Monoclinic Mg2Cd4S3Se3 from first principles

The starting structure is that of CdS (Fm-3m), with 1/2 of the S replaced by Se and 1/3 of the Cd replaced by Mg in one ordered arrangement.

r2SCAN: meta-GGA DFT (our DFT code), gave the structure
HSE06: hybrid DFT (VASP), at the r2SCAN geometry
PBEsol: plane-wave DFT (our DFT code), relaxed for itself

Computing times, on virtual CPUs of a shared AMD EPYC server
Method | k-points | One run
r2SCAN (our DFT code) | 5×9×4 | 2.6 min on 1 CPU
r2SCAN (VASP) | 5×9×4 | not given
PBEsol (our DFT code) | 5×9×4 | 88 s on 1 CPU
r2SCAN+D3(BJ) (our DFT code) | 5×9×4 | 1.7 min on 1 CPU
HSE06 (VASP) | 3×5×2 | not given
HSEsol (VASP) | 3×5×2 | not given
One run is the wall time to compute the 12-atom cell from scratch, at fixed geometry with those k-points, plus any analysis of its bands, orbitals and charges, which differs between methods.

The formation energy's elemental references include the S8 molecule.

The crystal is monoclinic (P2/m). Its primitive cell in JSON:
{"lattice_angstrom": [[6.7454, 0.0, -0.005], [0.0, 3.8924, 0.0], [-0.0071, 0.0, 9.5372]], "species": ["Mg", "Mg", "S", "S", "S", "Se", "Se", "Se", "Cd", "Cd", "Cd", "Cd"], "fractional": [[0.8335, 0.5, 0.3371], [0.1665, 0.5, 0.6629], [0.8421, 0.5, 0.8296], [0.1579, 0.5, 0.1704], [0.5, 0.5, 0.5], [0.6699, 0.0, 0.172], [0.0, 0.0, 0.5], [0.3301, 0.0, 0.828], [0.6674, 0.0, 0.6669], [0.0, 0.0, 0.0], [0.3326, 0.0, 0.3331], [0.5, 0.5, 0.0]]}

Property | r2SCAN | HSE06 | PBEsol
Band gap (eV) | 0.44 | 0.87 | 0.00
Formation energy (eV/atom) | −0.961 | n/a | −0.773
Volume per atom (Å³) | 20.87 | n/a | 20.35
Harmonic-mean electron mass (m_e) | 0.208 | n/a | n/a

In r2SCAN the gap is indirect; the valence edge is mainly Se p and S p; the conduction edge is mainly Cd s.

At 0 K, PBEsol finds no imaginary vibration at the zone centre, though the machine-learned potential SevenNet-0 finds a vibration that is very soft or unstable.